Computed properties of HgInGaS4 (I-4)

HgInGaS4 was derived from HgIn2Te4 (I-4) by replacing Te by S, then making a 1 + 1 superlattice of In and Ga (001) planes.

The geometry is from PBEsol (VASP, 450 eV cutoff) under symmetry constraints. Single-point runs followed with the hybrid HSE06@PBE (GPAW) and LAK (VASP). Values from the machine-learned potential PET-OMat-S follow a separate relaxation.

Computing times, on virtual CPUs of a shared Intel Xeon server
Method | k-points | One run
PBEsol (VASP) | 6×6×6 | not given
LAK (VASP) | 6×6×6 | not given
HSE06@PBE (GPAW) | 3×3×3 | 70 s on 2 CPUs
PET-OMat-S | n/a | under 1 s on 1 CPU
One run is the wall time to compute the 7-atom cell from scratch, at fixed geometry with those k-points, plus any analysis of its bands, orbitals and charges, which differs between methods.

Spin-orbit coupling is left out of the properties listed below, though the crystal holds Hg. The formation energy's elemental references include the S8 molecule.

Property | Method and value
Band gap (eV) | PBEsol gives 1.32, HSE06@PBE gives 2.32, LAK gives 2.15
Formation energy (eV/atom) | PBEsol gives −0.521, PET-OMat-S gives −0.504
Volume per atom (Å³) | PBEsol gives 24.07, PET-OMat-S gives 25.74
Bulk modulus (GPa) | PET-OMat-S gives 32
Harmonic-mean electron mass (m_e) | PBEsol gives 0.170
Harmonic-mean hole mass (m_e) | PBEsol gives 0.36

In PBEsol the gap is direct; the valence edge is mainly S p.

At 0 K, PET-OMat-S finds no imaginary vibration in a supercell of 56 atoms.

data_HgInGaS4
_symmetry_space_group_name_H-M 'I-4'
_symmetry_Int_Tables_number 82
_cell_length_a 5.689
_cell_length_b 5.689
_cell_length_c 10.413
_cell_angle_alpha 90
_cell_angle_beta 90
_cell_angle_gamma 90
loop_
_atom_site_label
_atom_site_fract_x
_atom_site_fract_y
_atom_site_fract_z
Ga1 0 0.5 0.25
In1 0 0 0.5
S1 0.2542 0.2569 0.1441
Hg1 0 0 0

In has 4 S at 2.47 Å; Ga has 4 S at 2.28 Å; Hg has 4 S at 2.55 Å.